Relaxed structures: MnZnSeTe

In MnZnSeTe, every Zn atom was replaced by Ni or Cd. Each began in the structure of MnZnSeTe, and the atoms and the lattice relaxed within its symmetry.

MnZnSeTe (P3m1), spin-polarized, not the ground state, unstable to distortion according to a learned potential, relaxed in revTPSS (VASP):
{"group": "P3m1", "cell": {"a": 3.893, "c": 6.388}, "sites": [["Mn", "1a", 0, 0, 0.5181], ["Se", "1c", "2/3", "1/3", 0.75], ["Te", "1b", "1/3", "2/3", 0.2461], ["Zn", "1a", 0, 0, 0.9859]]}

MnNiSeTe (P3m1), spin-polarized, relaxed in PBE (GPAW):
{"group": "P3m1", "cell": {"a": 3.894, "c": 5.712}, "sites": [["Mn", "1a", 0, 0, 0.516], ["Ni", "1a", 0, 0, 0.9926], ["Se", "1c", "2/3", "1/3", 0.761], ["Te", "1b", "1/3", "2/3", 0.2304]]}

MnCdSeTe (P3m1), spin-polarized, relaxed in PBE (GPAW):
{"group": "P3m1", "cell": {"a": 4.078, "c": 6.729}, "sites": [["Cd", "1a", 0, 0, 0.987], ["Mn", "1a", 0, 0, 0.5171], ["Se", "1c", "2/3", "1/3", 0.7286], ["Te", "1b", "1/3", "2/3", 0.2673]]}

MnCdSeTe (P3m1), spin-polarized, relaxed in revTPSS (VASP):
{"group": "P3m1", "cell": {"a": 4.046, "c": 6.68}, "sites": [["Cd", "1a", 0, 0, 0.9876], ["Mn", "1a", 0, 0, 0.5162], ["Se", "1c", "2/3", "1/3", 0.7313], ["Te", "1b", "1/3", "2/3", 0.2649]]}

MnNiSeTe (P3m1), held on the lattice of MnZnSeTe, spin-polarized, relaxed in PBE (GPAW) (doubtful):
{"group": "P3m1", "cell": {"a": 3.959, "c": 6.451}, "sites": [["Mn", "1a", 0, 0, 0.5235], ["Ni", "1a", 0, 0, 0.9929], ["Se", "1c", "2/3", "1/3", 0.7584], ["Te", "1b", "1/3", "2/3", 0.2252]]}
